BaAg2SiSe4 (I-42m)

The starting structure is a calculated one from the Open Quantum Materials Database.

Method
The geometry is from r2SCAN (our DFT code, 500 eV cutoff) under symmetry constraints. Values from PBEsol (our DFT code) and the machine-learned potential PET-OMat-S follow a separate relaxation.

Computing times, on virtual CPUs of a shared AMD EPYC server
Method | k-points | One run
r2SCAN (our DFT code) | 5×5×5 | 73 s on 1 CPU
r2SCAN (VASP) | 5×5×5 | not given
PBEsol (our DFT code) | 5×5×5 | 47 s on 1 CPU
TASK (VASP) | 5×5×5 | not given
r2SCAN+SOC (our DFT code) | 5×5×5 | 96 s on 2 CPUs
HSE06 (our DFT code) | 2×2×2 | 35 s on 1 CPU
HSE06 (VASP) | 2×2×2 | not given
PET-OMat-S | n/a | under 1 s on 1 CPU
One run is the wall time to compute the 8-atom cell from scratch, at fixed geometry with those k-points, plus any analysis of its bands, orbitals and charges, which differs between methods. Semilocal runs correct the energies, forces and stresses of HSE06 (our DFT code) and HSE06 (VASP) for a coarse k-mesh, and a single run's time leaves them out.

Properties
Property | Method and value
Formation energy (eV/atom) | r2SCAN gives −0.928, PBEsol gives −0.767, PET-OMat-S gives −0.783

Stability
At 0 K, PBEsol finds a vibration that is very soft or unstable.

Structure
The crystal is tetragonal (I-42m). Its primitive cell in POSCAR format:
BaAg2SiSe4
1.0
-3.5472 3.5472 4.1788
3.5472 -3.5472 4.1788
3.5472 3.5472 -4.1788
Si Se Ag Ba
1 4 2 1
Direct
0.5 0.5 0
0.5341 0.5341 0.3752
0.4659 0.8411 0
0.1589 0.1589 0.6248
0.8411 0.4659 0
0.75 0.25 0.5
0.25 0.75 0.5
0 0 0

Ba has 8 Se at 3.39 to 3.45 Å; Si has 4 Se at 2.28 Å; Ag has 4 Se at 2.71 Å.